Computed properties of Ba2ZnO2ClBr (I4mm)

This crystal was built from Sr2ZnO2ClBr (I4mm) by replacing Sr by Ba.

The geometry is from r2SCAN (our DFT code, 500 eV cutoff) under symmetry constraints. Single-point runs followed with the hybrid HSE06 (Quantum ESPRESSO). Values from PBEsol (our DFT code) follow a separate relaxation.

Computing times, on virtual CPUs of a shared AMD EPYC server
Method | k-points | One run
r2SCAN (our DFT code) | 6×6×6 | 49 s on 1 CPU
PBEsol (our DFT code) | 6×6×6 | 24 s on 1 CPU
r2SCAN+D3(BJ)-ATM (our DFT code) | 6×6×6 | 35 s on 1 CPU
HISS (our DFT code) | 3×3×3 | 50 s on 1 CPU
HSE06 (Quantum ESPRESSO) | 3×3×3 | not given
HSE06+BSE (VASP) | 7×7×7 | not given
One run is the wall time to compute the 7-atom cell from scratch, at fixed geometry with those k-points, plus any analysis of its bands, orbitals and charges, which differs between methods. The time of a method with +BSE in its name includes its semilocal bands and screening, but not the run whose gap it borrows.

A machine-learned potential finds that this structure, once disturbed, distorts and gains at least 21 meV per atom. The HSE06 k-mesh misses a band edge, which was reached by a step of 0.65 eV along the r2SCAN bands. The formation energy's elemental references include the Br2 molecule.

data_Ba2ZnO2ClBr
_symmetry_space_group_name_H-M 'I4mm'
_symmetry_Int_Tables_number 107
_cell_length_a 4.222
_cell_length_b 4.222
_cell_length_c 16.859
_cell_angle_alpha 90
_cell_angle_beta 90
_cell_angle_gamma 90
loop_
_atom_site_label
_atom_site_fract_x
_atom_site_fract_y
_atom_site_fract_z
O1 0 0.5 0.4001
Cl1 0 0 0.2316
Zn1 0 0 0.397
Br1 0 0 0.5869
Ba1 0 0 0.0029
Ba2 0 0 0.7942

Method | Band gap (eV) | Formation energy (eV/atom) | Volume per atom (Å³) | Mean static permittivity
r2SCAN | 2.00 | −2.476 | 21.47 | 12.4
HSE06 | 2.83 | n/a | n/a | n/a
PBEsol | 1.52 | −2.278 | 20.69 | 13.0

In r2SCAN the gap is indirect; the valence edge is mainly O p. The hybrid HISS in our DFT code disagrees on the band gap, giving 3.70 eV. GAM in the program VASP disagrees on the volume per atom, giving 23.00 Å³. Excitons were added by the Bethe-Salpeter equation (HSE06+BSE, in VASP), on r2SCAN bands moved rigidly to the gap of HSE06. In tests, such excitons' binding energies lay 10 to 90% above those of published calculations. The ions are held still. In a polar crystal their screening weakens the real binding, at times severalfold if it is well under 1 eV. The equation's k-mesh and limited bands can put its refractive index 5% off, or 10% near the absorption edge. HSE06's gap is often 1 to 3 eV too narrow in a wide-gap crystal, and about 1 eV in a thin film, which puts the excitons too low by as much, and an index up to 15% too high. In HSE06+BSE, the lowest direct exciton's binding energy is 0.61 eV, the lowest bright exciton's energy is 3.61 eV and the mean refractive index at 589 nm is 2.04. The binding energy counts from the smallest direct gap, and that exciton is bright.

At 0 K, r2SCAN finds no imaginary vibration at the zone centre, though the machine-learned potential SevenNet-l3i5+D3(BJ) finds it unstable, with imaginary vibration in a supercell of 28 atoms (down to 186i cm⁻¹).